Crystal record: MnNi6Sb (P-6m2)

The starting structure is a calculated one from the Alexandria database (agm003771987).

We optimised the atoms and lattice with plane-wave PBEsol, keeping the symmetry. For comparison we relaxed it with the machine-learned potential SevenNet-l3i5 and r2SCAN.

Computing times, on virtual CPUs of a shared AMD EPYC server
Method | k-points | One run
PBEsol | 8×8×8 | 58 s on 2 CPUs
r2SCAN | 8×8×8 | 66 s on 2 CPUs
SevenNet-l3i5 | n/a | under 1 s on 1 CPU
PBEsol+DMFT (w2dynamics) | 8×8×8 | not given
One run is the wall time to compute the 8-atom cell from scratch, at fixed geometry with those k-points, plus any analysis of its bands, orbitals and charges, which differs between methods. DMFT's k-points and times are for primitive cells, which can have fewer atoms, and one run covers its bands and all the iterations of its loop.

The formation energy's elemental references include antiferromagnetic fcc Mn. The density of states is a broadened average over interpolated bands, and can be 20% or more from the value at the Fermi level itself. Bulk MnNi6Sb was computed with parallel spins. At its relaxed geometry under PBEsol, the lower of two antiparallel starts ends about 20 meV per magnetic atom lower, so the moment, gap and stability given are not the ground state's.

Property | Method and value
Formation energy (eV/atom) | PBEsol gives −0.095, SevenNet-l3i5 gives −0.096
Bulk modulus (GPa) | PBEsol gives 195, SevenNet-l3i5 gives 178
Density of states within 0.4 eV of E_F (states/eV per atom) | PBEsol gives 1.11, r2SCAN gives 0.75
Shear modulus (GPa) | PBEsol gives 75, SevenNet-l3i5 gives 49

At 0 K, PBEsol finds no imaginary vibration at the zone centre.

The crystal is hexagonal (P-6m2). Its primitive cell in fractional coordinates:
a, b, c = 5.104, 5.104, 4.131 Å; α, β, γ = 90°, 90°, 120°
Mn 0 0 0
Ni 0.5068 0.4932 0
Ni 0.9864 0.4932 0
Ni 0.5068 0.0136 0
Ni 0.8319 0.1681 0.5
Ni 0.3362 0.1681 0.5
Ni 0.8319 0.6638 0.5
Sb 0.3333 0.6667 0.5